Crystal record: SrNiRuSn2 (P4/nmm)

SrNiRuSn2 was modelled from SrNiIrSn2 (P4/nmm) by replacing Ir by Ru.

Structure relaxed by r2SCAN in the program VASP. Relaxed separately: PBEsol (VASP) and the machine-learned potential PET-OMat-S.

Computing times, on virtual CPUs of a shared AMD EPYC server
Method | k-points | One run
r2SCAN (VASP) | 7×7×3 | 2.8 min on 8 CPUs
PBEsol (VASP) | 7×7×3 | 2.9 min on 2 CPUs
PET-OMat-S | n/a | under 1 s on 1 CPU
One run is the wall time to compute the 10-atom cell from scratch, at fixed geometry with those k-points, plus any analysis of its bands, orbitals and charges, which differs between methods.

A machine-learned potential finds that this structure, once disturbed, distorts and gains at least 7 meV per atom. The properties listed below are for a state with no moment on Ni. The density of states is a broadened average over interpolated bands, and can be 20% or more from the value at the Fermi level itself.

The crystal is tetragonal (P4/nmm). Its primitive cell in POSCAR format:
SrNiRuSn2
1.0
4.5688 0 0
0 4.5688 0
0 0 10.3979
Ni Sr Sn Ru
2 2 4 2
Direct
0 0 0
0.5 0.5 0
0.5 0 0.2399
0 0.5 0.7601
0 0 0.5
0.5 0.5 0.5
0.5 0 0.8908
0 0.5 0.1092
0.5 0 0.6357
0 0.5 0.3643

At 0 K, PET-OMat-S finds it unstable, with imaginary vibration at the zone centre (down to 36i cm⁻¹).

Property | Method and value
Formation energy (eV/atom) | r2SCAN gives −0.297, PBEsol gives −0.291, PET-OMat-S gives −0.264
Volume per atom (Å³) | r2SCAN gives 21.70, PBEsol gives 21.21, PET-OMat-S gives 22.18
Density of states at E_F (states/eV per atom) | r2SCAN gives 0.61, PBEsol gives 0.65

It has no band gap in r2SCAN, and the states at the Fermi level are mainly Ru d and Ni d.